Relaxed structures: W5Mo

In W5Mo, every Mo atom was replaced by Nb or Ta. Each began in the structure of W5Mo, and the atoms and the lattice relaxed within its symmetry.

W5Nb (Cmmm), relaxed in r2SCAN (VASP):
{"group": "Cmmm", "cell": {"a": 3.185, "b": 4.508, "c": 13.571}, "sites": [["Nb", "2b", 0, 0.5, 0], ["W", "2d", 0, 0, 0.5], ["W", "4k", 0, 0, 0.1717], ["W", "4l", 0, 0.5, 0.3354]]}

W5Ta (Cmmm), relaxed in r2SCAN (VASP):
{"group": "Cmmm", "cell": {"a": 3.189, "b": 4.522, "c": 13.526}, "sites": [["Ta", "2b", 0, 0.5, 0], ["W", "2d", 0, 0, 0.5], ["W", "4k", 0, 0, 0.1711], ["W", "4l", 0, 0.5, 0.3352]]}

W5Ta (Cmmm), relaxed in PBEsol (VASP):
{"group": "Cmmm", "cell": {"a": 3.171, "b": 4.497, "c": 13.448}, "sites": [["Ta", "2b", 0, 0.5, 0], ["W", "2d", 0, 0, 0.5], ["W", "4k", 0, 0, 0.1708], ["W", "4l", 0, 0.5, 0.3351]]}
